Relaxed structures: Pb2SSe

One point defect at a time was put into Pb2SSe: S vacancy (site 1 of 2); Se vacancy (site 2 of 2); Pb vacancy (site 2 of 4). The perfect cell has 24 atoms. Its lattice was held, and the atoms relaxed.

A neutral S vacancy (site 1 of 2) in Pb2SSe (P2/m), 24-atom cell, relaxed in PBEsol:
23
Lattice="-7.3495 4.244 0.0001 7.3495 4.244 -0.0001 0.0001 -4.244 -10.3969" pbc="T T T"
Se 1.222 -2.133 -8.927
Se 1.222 2.133 -8.927
S -2.454 0 -8.787
S 4.902 0 -8.844
Pb 2.458 0 -7.16
Pb -1.219 -2.149 -7.133
Pb -4.906 0 -7.142
Pb -1.219 2.149 -7.133
S -0.009 0 -5.461
Se -3.675 2.125 -5.378
Se 3.675 2.119 -5.378
Pb -6.237 2.09 -3.762
Pb 1.112 2.154 -3.762
Pb -2.375 0 -3.666
Pb -2.282 4.244 -3.712
S -1.227 2.134 -1.958
Se -4.9 4.244 -2.03
Se 2.435 4.244 -1.97
S -1.227 6.354 -1.958
Pb -0.054 0 -0.282
Pb -0.075 4.244 -0.254
Pb -3.607 2.135 -0.207
Pb 3.742 2.108 -0.207

A neutral Se vacancy (site 2 of 2) in Pb2SSe (P2/m), 24-atom cell, relaxed in PBEsol:
23
Lattice="-7.3495 4.244 0.0001 7.3495 4.244 -0.0001 0.0001 -4.244 -10.3969" pbc="T T T"
Se 1.236 -2.122 -8.946
S -2.453 0.022 -8.848
S 4.896 -0.022 -8.848
Se 1.213 2.122 -8.815
Pb -1.222 -2.122 -7.168
Pb 2.495 -0.08 -7.099
Pb -4.854 0.08 -7.098
Pb -1.33 2.122 -7.088
S -0.004 -0.003 -5.466
S -0.004 4.247 -5.466
Se 3.678 2.122 -5.393
Pb -6.15 2.122 -3.796
Pb -2.394 0.072 -3.729
Pb 1.145 2.122 -3.727
Pb -2.394 4.172 -3.729
S -1.207 6.366 -2.085
S -1.231 2.122 -1.96
Se -4.897 4.225 -1.971
Se 2.453 4.263 -1.971
Pb -0.067 -0.036 -0.263
Pb -0.067 4.28 -0.263
Pb -3.625 2.122 -0.161
Pb 3.76 2.122 -0.23

A neutral Pb vacancy (site 2 of 4) in Pb2SSe (P2/m), 24-atom cell, relaxed in PBEsol:
{"group": "C2/m", "cell": {"a": 14.699, "b": 8.488, "c": 12.732, "beta": 125.26}, "sites": [["Pb", "2a", 0, 0, 0], ["Pb", "4e", 0.25, 0.25, 0], ["Pb", "4i", 0.0042, 0.5, 0.3258], ["Pb", "4i", 0.0042, 0, 0.6733], ["Pb", "8j", 0.2432, 0.2532, 0.3329], ["S", "4i", 0.2473, 0.5, 0.4977], ["S", "8j", 0.0018, 0.2343, 0.8284], ["Se", "4h", 0, 0.2617, 0.5], ["Se", "4i", 0.2495, 0.5, 0.1675], ["Se", "4i", 0.2496, 0.5, 0.831]]}
